Relaxed structures: ZnInAsSe

Biaxial strain was applied to ZnInAsSe in the (0001) plane. Positive strain is tensile. Indices refer to the conventional cell of the ordered crystal (R3m). The atoms and the rest of the lattice relaxed, so that the only stress is the imposed one.

ZnInAsSe (R3m), relaxed in PBEsol (VASP):
{"group": "R3m", "cell": {"a": 4.174, "c": 20.287}, "sites": [["As", "3a", 0, 0, 0.8809], ["In", "3a", 0, 0, 0.5027], ["Se", "3a", 0, 0, 0.3719], ["Zn", "3a", 0, 0, 0.0003]]}

ZnInAsSe (R3m), relaxed in WC (GPAW):
{"group": "R3m", "cell": {"a": 4.168, "c": 20.26}, "sites": [["As", "3a", 0, 0, 0.8809], ["In", "3a", 0, 0, 0.5027], ["Se", "3a", 0, 0, 0.3718], ["Zn", "3a", 0, 0, 0.0004]]}

ZnInAsSe (R3m), +1.5% biaxial strain in the (0001) plane, relaxed in HSE06 (VASP):
{"group": "R3m", "cell": {"a": 4.264, "c": 20.229}, "sites": [["As", "3a", 0, 0, 0.8793], ["In", "3a", 0, 0, 0.5039], ["Se", "3a", 0, 0, 0.3723], ["Zn", "3a", 0, 0, 0.0003]]}

ZnInAsSe (R3m), +1.5% biaxial strain in the (0001) plane, relaxed in PBEsol (VASP):
{"group": "R3m", "cell": {"a": 4.237, "c": 20.096}, "sites": [["As", "3a", 0, 0, 0.8801], ["In", "3a", 0, 0, 0.5036], ["Se", "3a", 0, 0, 0.3713], ["Zn", "3a", 0, 0, 0.0007]]}

ZnInAsSe (R3m), +1.5% biaxial strain in the (0001) plane, relaxed in r2SCAN (VASP):
{"group": "R3m", "cell": {"a": 4.256, "c": 20.189}, "sites": [["As", "3a", 0, 0, 0.8799], ["In", "3a", 0, 0, 0.5039], ["Se", "3a", 0, 0, 0.3718], ["Zn", "3a", 0, 0, 0.0002]]}

ZnInAsSe (R3m), +1.5% biaxial strain in the (0001) plane, relaxed in WC (GPAW):
{"group": "R3m", "cell": {"a": 4.231, "c": 20.063}, "sites": [["As", "3a", 0, 0, 0.1198], ["In", "3a", 0, 0, 0.4965], ["Se", "3a", 0, 0, 0.6287], ["Zn", "3a", 0, 0, 0.9992]]}

ZnInAsSe (R3m), +3% biaxial strain in the (0001) plane, relaxed in HSE06 (VASP):
{"group": "R3m", "cell": {"a": 4.327, "c": 20.054}, "sites": [["As", "3a", 0, 0, 0.8786], ["In", "3a", 0, 0, 0.5047], ["Se", "3a", 0, 0, 0.3719], ["Zn", "3a", 0, 0, 0.0006]]}

ZnInAsSe (R3m), +3% biaxial strain in the (0001) plane, relaxed in PBEsol (VASP):
{"group": "R3m", "cell": {"a": 4.299, "c": 19.909}, "sites": [["As", "3a", 0, 0, 0.8794], ["In", "3a", 0, 0, 0.5044], ["Se", "3a", 0, 0, 0.3709], ["Zn", "3a", 0, 0, 0.0011]]}

ZnInAsSe (R3m), +3% biaxial strain in the (0001) plane, relaxed in r2SCAN (VASP):
{"group": "R3m", "cell": {"a": 4.319, "c": 20.015}, "sites": [["As", "3a", 0, 0, 0.8792], ["In", "3a", 0, 0, 0.5047], ["Se", "3a", 0, 0, 0.3714], ["Zn", "3a", 0, 0, 0.0005]]}

ZnInAsSe (R3m), +3% biaxial strain in the (0001) plane, relaxed in WC (GPAW):
{"group": "R3m", "cell": {"a": 4.293, "c": 19.876}, "sites": [["As", "3a", 0, 0, 0.1206], ["In", "3a", 0, 0, 0.4957], ["Se", "3a", 0, 0, 0.6292], ["Zn", "3a", 0, 0, 0.9987]]}

ZnInAsSe (R3m), +4.5% biaxial strain in the (0001) plane, relaxed in HSE06 (VASP):
{"group": "R3m", "cell": {"a": 4.39, "c": 19.915}, "sites": [["As", "3a", 0, 0, 0.1219], ["In", "3a", 0, 0, 0.4947], ["Se", "3a", 0, 0, 0.6284], ["Zn", "3a", 0, 0, 0.9992]]}

ZnInAsSe (R3m), +4.5% biaxial strain in the (0001) plane, relaxed in PBEsol (VASP):
{"group": "R3m", "cell": {"a": 4.362, "c": 19.734}, "sites": [["As", "3a", 0, 0, 0.1212], ["In", "3a", 0, 0, 0.4949], ["Se", "3a", 0, 0, 0.6296], ["Zn", "3a", 0, 0, 0.9985]]}

ZnInAsSe (R3m), +4.5% biaxial strain in the (0001) plane, relaxed in r2SCAN (VASP):
{"group": "R3m", "cell": {"a": 4.382, "c": 19.839}, "sites": [["As", "3a", 0, 0, 0.1215], ["In", "3a", 0, 0, 0.4946], ["Se", "3a", 0, 0, 0.629], ["Zn", "3a", 0, 0, 0.9991]]}

ZnInAsSe (R3m), +4.5% biaxial strain in the (0001) plane, relaxed in WC (GPAW):
{"group": "R3m", "cell": {"a": 4.356, "c": 19.695}, "sites": [["As", "3a", 0, 0, 0.1212], ["In", "3a", 0, 0, 0.4949], ["Se", "3a", 0, 0, 0.6297], ["Zn", "3a", 0, 0, 0.9983]]}

ZnInAsSe (R3m), +4.5% biaxial strain in the (0001) plane, other dimensions held, relaxed in HSE06 (VASP):
{"group": "R3m", "cell": {"a": 4.39, "c": 20.41}, "sites": [["As", "3a", 0, 0, 0.1214], ["In", "3a", 0, 0, 0.4954], ["Se", "3a", 0, 0, 0.6274], ["Zn", "3a", 0, 0, 0.0001]]}

ZnInAsSe (R3m), +4.5% biaxial strain in the (0001) plane, other dimensions held, relaxed in PBEsol (VASP):
{"group": "R3m", "cell": {"a": 4.362, "c": 20.287}, "sites": [["As", "3a", 0, 0, 0.1205], ["In", "3a", 0, 0, 0.4956], ["Se", "3a", 0, 0, 0.6284], ["Zn", "3a", 0, 0, 0.9996]]}

ZnInAsSe (R3m), +4.5% biaxial strain in the (0001) plane, other dimensions held, relaxed in r2SCAN (VASP):
{"group": "R3m", "cell": {"a": 4.382, "c": 20.365}, "sites": [["As", "3a", 0, 0, 0.1208], ["In", "3a", 0, 0, 0.4953], ["Se", "3a", 0, 0, 0.6279], ["Zn", "3a", 0, 0, 0.0001]]}

ZnInAsSe (R3m), +4.5% biaxial strain in the (0001) plane, other dimensions held, relaxed in WC (GPAW):
{"group": "R3m", "cell": {"a": 4.356, "c": 20.258}, "sites": [["As", "3a", 0, 0, 0.1205], ["In", "3a", 0, 0, 0.4957], ["Se", "3a", 0, 0, 0.6284], ["Zn", "3a", 0, 0, 0.9995]]}
